Crystal record: Sn3C4Si3 (P1)

This crystal was derived from Sn3Ge4Si3 (Cm; itself made from Ge by substitution) by replacing Ge by C.

VASP relaxed the cell in PBEsol, with PBE PAW potentials (C, Si, Sn_d), a 520 eV cutoff, Gaussian smearing of 0.1 eV.

Computing times, on virtual CPUs of a shared Intel Xeon server
Method | k-points | One run
PBEsol (VASP) | 8×6×8 | 3.3 min on 4 CPUs
r2SCAN+rVV10 (VASP) | 8×6×8 | 9.9 min on 2 CPUs
One run is the wall time to compute the 10-atom cell from scratch, at fixed geometry with those k-points, plus any analysis of its bands, orbitals and charges, which differs between methods.

An atom moved by 1.6 Å as the cell relaxed, so its bonds may not be those that it was built with. The cell's proportions changed by 51% as it relaxed. A machine-learned potential finds that this structure, once disturbed, distorts and gains at least 51 meV per atom. The formation energy's elemental references include diamond-cubic C. The density of states is a broadened average over interpolated bands, and can be 20% or more from the value at the Fermi level itself.

The crystal is triclinic (P1). Its primitive cell in extended XYZ format, in Å:
10
Lattice="-0.0467 3.2352 0.2438 0.8978 -0.3483 -4.4956 -10.8656 1.747 -1.2169" pbc="T T T"
Si -9.349 1.668 -5.318
Si -1.69 3.237 -0.276
Si -5.418 2.921 -2.168
C -6.913 3.127 -3.323
C -8.353 2.899 -3.013
C -9.336 3.206 -4.117
C -8.76 2.298 -1.849
Sn -0.703 1.512 -2.46
Sn -3.381 0.582 -4.675
Sn -6.337 1.587 -4.855

Formation energy (eV/atom): PBEsol gives 0.566
Volume per atom (Å³): PBEsol gives 16.06
Density of states at E_F (states/eV per atom): PBEsol gives 0.25

It has no band gap in PBEsol. The machine-learned potential MACE-MPA-0 has no result, as it relaxes the crystal to another structure.

In PBEsol it is unstable against its elements.